Relaxed structures: Ba5Nb4O15

In Ba5Nb4O15, one Ba atom in 5 (site 3 of 3) was replaced by Na or Sc. All runs used one cell of 24 atoms, in which the atoms and the lattice relaxed.

Ba5Nb4O15 (P-3m1), relaxed in r2SCAN+D3(BJ)-ATM:
{"group": "P-3m1", "cell": {"a": 5.798, "c": 11.783}, "sites": [["Ba", "1a", 0, 0, 0], ["Ba", "2d", "1/3", "2/3", 0.2087], ["Ba", "2d", "1/3", "2/3", 0.5711], ["Nb", "2c", 0, 0, 0.3173], ["Nb", "2d", "1/3", "2/3", 0.8948], ["O", "3e", 0, 0.5, 0], ["O", "6i", 0.1638, 0.3276, 0.3875], ["O", "6i", 0.1694, 0.3388, 0.8079]]}

Na substituting for Ba (site 3 of 3) in Ba5Nb4O15 (P-3m1), 1 in 5, spin-polarized, relaxed in r2SCAN:
24
Lattice="5.7989 -0.0002 0.0002 -2.8996 5.0219 -0.0002 0.0003 -0.0002 11.8541" pbc="T T T"
Ba 0 0 0.022
O -1.448 2.511 0.013
O 1.451 2.51 0.011
O 0.001 5.02 0.013
Nb 2.899 1.674 1.266
O 1.472 0.851 2.276
O 4.326 0.85 2.278
O 2.899 3.322 2.276
Ba 0 3.348 2.51
Nb 0 0 3.784
O 0 1.644 4.601
O -1.476 4.2 4.6
O 1.476 4.199 4.601
Ba 2.899 1.674 5.206
Na 0 3.348 6.286
O 1.427 0.823 7.292
O 4.372 0.823 7.292
O 2.9 3.374 7.292
Nb 0 0 8.108
Ba 2.9 1.674 9.359
O 0 1.682 9.622
O -1.443 4.181 9.623
O 1.443 4.181 9.622
Nb 0 3.348 10.584

Na substituting for Ba (site 3 of 3) in Ba5Nb4O15 (P-3m1), 1 in 5, spin-polarized, relaxed in PBEsol:
24
Lattice="5.7592 0.0003 0 -2.8793 4.9877 0 0.0001 -0.0001 11.7652" pbc="T T T"
Ba 0 0 0.017
O 2.879 0 0.012
O -1.44 2.494 0.012
O 1.439 2.495 0.014
Nb 2.88 1.663 1.25
O 1.453 0.839 2.263
O 4.307 0.839 2.261
O 2.88 3.31 2.263
Ba 0 3.325 2.501
Nb 0 0 3.748
O -0.001 1.645 4.57
O -1.456 4.166 4.57
O 1.455 4.166 4.57
Ba 2.879 1.663 5.175
Na -0.001 3.326 6.287
O 1.43 0.825 7.229
O 4.33 0.825 7.23
O 2.881 3.337 7.229
Nb 0.001 0 8.041
Ba 2.88 1.662 9.272
O 0.001 1.661 9.545
O -1.44 4.157 9.544
O 1.441 4.157 9.545
Nb 0 3.325 10.505

Na substituting for Ba (site 3 of 3) in Ba5Nb4O15 (P-3m1), 1 in 5, spin-polarized, relaxed in r2SCAN+D3(BJ)-ATM:
24
Lattice="5.7855 -0.0003 0.0002 -2.893 5.0102 -0.0002 0.0004 -0.0002 11.8031" pbc="T T T"
Ba 0 0 0.022
O -1.444 2.505 0.014
O 1.449 2.503 0.01
O 0.002 5.008 0.014
Nb 2.893 1.67 1.262
O 1.467 0.848 2.273
O 4.318 0.847 2.275
O 2.892 3.315 2.273
Ba 0 3.34 2.502
Nb 0 0 3.775
O 0.001 1.643 4.592
O -1.469 4.188 4.59
O 1.47 4.188 4.592
Ba 2.891 1.671 5.173
Na 0 3.34 6.274
O 1.427 0.824 7.252
O 4.358 0.824 7.251
O 2.892 3.362 7.252
Nb 5.785 0 8.064
Ba 2.892 1.67 9.316
O 0 1.676 9.574
O -1.441 4.172 9.575
O 1.441 4.172 9.574
Nb 0 3.34 10.534

Sc substituting for Ba (site 3 of 3) in Ba5Nb4O15 (P-3m1), 1 in 5, relaxed in r2SCAN:
24
Lattice="5.8217 -0.0297 0.3317 -2.9366 5.0269 -0.3317 0.6742 -0.3892 11.811" pbc="T T T"
Ba -2.882 4.995 -0.29
O -1.372 2.459 -0.073
O 0.07 4.956 -0.073
O 1.548 2.438 0.076
Nb 2.893 1.661 1.337
Ba -0.066 3.37 2.268
O 1.389 0.869 2.417
O 2.827 3.36 2.417
O 4.287 0.856 2.649
Nb 5.678 0.053 3.993
O -1.624 4.269 4.341
O -0.138 1.755 4.624
O 1.296 4.239 4.624
Ba 2.728 1.756 5.092
Sc -0.375 3.548 5.718
O 2.337 0.161 7.251
O 3.914 2.892 7.251
O 5.294 0.275 7.552
Nb -2.201 4.602 7.861
Ba 3.675 1.21 9.36
O -0.593 3.674 9.443
O 0.865 1.161 9.557
O 2.312 3.667 9.557
Nb 0.743 2.902 10.495

Sc substituting for Ba (site 3 of 3) in Ba5Nb4O15 (P-3m1), 1 in 5, relaxed in PBEsol:
24
Lattice="5.7784 -0.0249 0.3155 -2.9108 4.9918 -0.3155 0.6408 -0.37 11.7297" pbc="T T T"
Ba -2.858 4.961 -0.281
O -1.364 2.444 -0.065
O 0.069 4.927 -0.065
O 1.521 2.433 0.072
Nb 2.872 1.653 1.323
Ba -0.063 3.348 2.266
O 1.368 0.866 2.396
O 2.802 3.349 2.396
O 4.248 0.859 2.626
Nb 5.638 0.056 3.95
O -1.597 4.233 4.32
O -0.132 1.749 4.602
O 1.287 4.207 4.602
Ba 2.719 1.742 5.048
Sc -0.367 3.523 5.702
O 2.305 0.182 7.191
O 3.862 2.879 7.191
O 5.215 0.3 7.49
Nb -2.2 4.581 7.821
Ba 3.622 1.22 9.282
O -0.633 3.677 9.381
O 0.831 1.169 9.491
O 2.27 3.662 9.491
Nb 0.714 2.899 10.433

Sc substituting for Ba (site 3 of 3) in Ba5Nb4O15 (P-3m1), 1 in 5, relaxed in r2SCAN+D3(BJ)-ATM:
24
Lattice="5.8051 -0.0269 0.32 -2.9258 5.014 -0.32 0.6511 -0.3759 11.7663" pbc="T T T"
Ba -2.873 4.984 -0.28
O -1.371 2.454 -0.07
O 0.068 4.947 -0.07
O 1.537 2.437 0.071
Nb 2.885 1.659 1.33
Ba -0.064 3.362 2.269
O 1.382 0.868 2.408
O 2.818 3.356 2.408
O 4.273 0.858 2.636
Nb 5.664 0.055 3.976
O -1.611 4.255 4.337
O -0.134 1.752 4.617
O 1.295 4.227 4.617
Ba 2.726 1.751 5.069
Sc -0.367 3.537 5.718
O 2.317 0.173 7.22
O 3.887 2.894 7.22
O 5.253 0.292 7.5
Nb -2.215 4.603 7.833
Ba 3.645 1.22 9.323
O -0.621 3.683 9.407
O 0.836 1.174 9.514
O 2.281 3.676 9.514
Nb 0.719 2.909 10.455
